Relaxed structures: Rb4AgFeF8

A uniaxial stress strained Rb4AgFeF8 along [010]. Positive strain is tensile. Indices refer to the conventional cell of the ordered crystal (C2/m). The atoms and the rest of the lattice relaxed, so that the only stress is the imposed one.

Rb4AgFeF8 (C2/m), -1% uniaxial strain along [010], spin-polarized, not the ground state, relaxed in PBEsol (doubtful):
{"group": "C2/m", "cell": {"a": 14.532, "b": 4.191, "c": 8.805, "beta": 107.87}, "sites": [["Ag", "2c", 0, 0, 0.5], ["F", "2b", 0, 0.5, 0], ["F", "2d", 0, 0.5, 0.5], ["F", "4i", 0.0023, 0, 0.7841], ["F", "4i", 0.1427, 0, 0.0721], ["F", "4i", 0.1691, 0, 0.5943], ["Fe", "2a", 0, 0, 0], ["Rb", "4i", 0.1399, 0.5, 0.3353], ["Rb", "4i", 0.1481, 0.5, 0.8079]]}

Rb4AgFeF8 (C2/m), +2% uniaxial strain along [010], other dimensions held, spin-polarized, not the ground state, relaxed in PBEsol:
{"group": "C2/m", "cell": {"a": 14.478, "b": 4.318, "c": 8.792, "beta": 107.89}, "sites": [["Ag", "2c", 0, 0, 0.5], ["F", "2b", 0, 0.5, 0], ["F", "2d", 0, 0.5, 0.5], ["F", "4i", 0.0015, 0, 0.7842], ["F", "4i", 0.1424, 0, 0.0717], ["F", "4i", 0.168, 0, 0.5943], ["Fe", "2a", 0, 0, 0], ["Rb", "4i", 0.1392, 0.5, 0.3343], ["Rb", "4i", 0.1464, 0.5, 0.806]]}
